Relaxed structures: TiAl3

In TiAl3, one Ti atom in 9 was replaced by Zr, Nb or Hf. All runs used one cell of 36 atoms, in which the atoms and the lattice relaxed.

Zr substituting for Ti in TiAl3 (I4/mmm), 1 in 9, relaxed in r2SCAN (VASP):
{"group": "I4/mmm", "cell": {"a": 11.511, "c": 8.602}, "sites": [["Al", "2b", 0, 0, 0.5], ["Al", "4d", 0, 0.5, 0.25], ["Al", "8h", 0.1697, 0.1697, 0], ["Al", "8j", 0, 0.3338, 0.5], ["Al", "16k", 0.1666, 0.3334, 0.25], ["Al", "16n", 0, 0.1683, 0.2527], ["Ti", "8h", 0.1664, 0.1664, 0.5], ["Ti", "8i", 0, 0.3328, 0], ["Zr", "2a", 0, 0, 0]]}

Zr substituting for Ti in TiAl3 (I4/mmm), 1 in 9, relaxed in PBEsol (VASP):
{"group": "I4/mmm", "cell": {"a": 11.492, "c": 8.598}, "sites": [["Al", "2b", 0, 0, 0.5], ["Al", "4d", 0, 0.5, 0.25], ["Al", "8h", 0.1696, 0.1696, 0], ["Al", "8j", 0, 0.3338, 0.5], ["Al", "16k", 0.1666, 0.3334, 0.25], ["Al", "16n", 0, 0.1682, 0.2526], ["Ti", "8h", 0.1664, 0.1664, 0.5], ["Ti", "8i", 0, 0.3329, 0], ["Zr", "2a", 0, 0, 0]]}

Nb substituting for Ti in TiAl3 (I4/mmm), 1 in 9, relaxed in r2SCAN (VASP):
{"group": "I4/mmm", "cell": {"a": 11.464, "c": 8.567}, "sites": [["Al", "2b", 0, 0, 0.5], ["Al", "4d", 0, 0.5, 0.25], ["Al", "8h", 0.1674, 0.1674, 0], ["Al", "8j", 0, 0.3335, 0.5], ["Al", "16k", 0.1666, 0.3334, 0.25], ["Al", "16n", 0, 0.1667, 0.2513], ["Nb", "2a", 0, 0, 0], ["Ti", "8h", 0.1669, 0.1669, 0.5], ["Ti", "8i", 0, 0.3335, 0]]}

Nb substituting for Ti in TiAl3 (I4/mmm), 1 in 9, relaxed in PBEsol (VASP):
{"group": "I4/mmm", "cell": {"a": 11.446, "c": 8.563}, "sites": [["Al", "2b", 0, 0, 0.5], ["Al", "4d", 0, 0.5, 0.25], ["Al", "8h", 0.1675, 0.1675, 0], ["Al", "8j", 0, 0.3336, 0.5], ["Al", "16k", 0.1666, 0.3334, 0.25], ["Al", "16n", 0, 0.1667, 0.2513], ["Nb", "2a", 0, 0, 0], ["Ti", "8h", 0.1669, 0.1669, 0.5], ["Ti", "8i", 0, 0.3335, 0]]}

Hf substituting for Ti in TiAl3 (I4/mmm), 1 in 9, relaxed in r2SCAN (VASP):
{"group": "I4/mmm", "cell": {"a": 11.503, "c": 8.589}, "sites": [["Al", "2b", 0, 0, 0.5], ["Al", "4d", 0, 0.5, 0.25], ["Al", "8h", 0.1695, 0.1695, 0], ["Al", "8j", 0, 0.3338, 0.5], ["Al", "16k", 0.1666, 0.3334, 0.25], ["Al", "16n", 0, 0.1679, 0.2519], ["Hf", "2a", 0, 0, 0], ["Ti", "8h", 0.1662, 0.1662, 0.5], ["Ti", "8i", 0, 0.3328, 0]]}

Hf substituting for Ti in TiAl3 (I4/mmm), 1 in 9, relaxed in PBEsol (VASP):
{"group": "I4/mmm", "cell": {"a": 11.486, "c": 8.586}, "sites": [["Al", "2b", 0, 0, 0.5], ["Al", "4d", 0, 0.5, 0.25], ["Al", "8h", 0.1696, 0.1696, 0], ["Al", "8j", 0, 0.3338, 0.5], ["Al", "16k", 0.1666, 0.3334, 0.25], ["Al", "16n", 0, 0.1679, 0.2519], ["Hf", "2a", 0, 0, 0], ["Ti", "8h", 0.1662, 0.1662, 0.5], ["Ti", "8i", 0, 0.3328, 0]]}
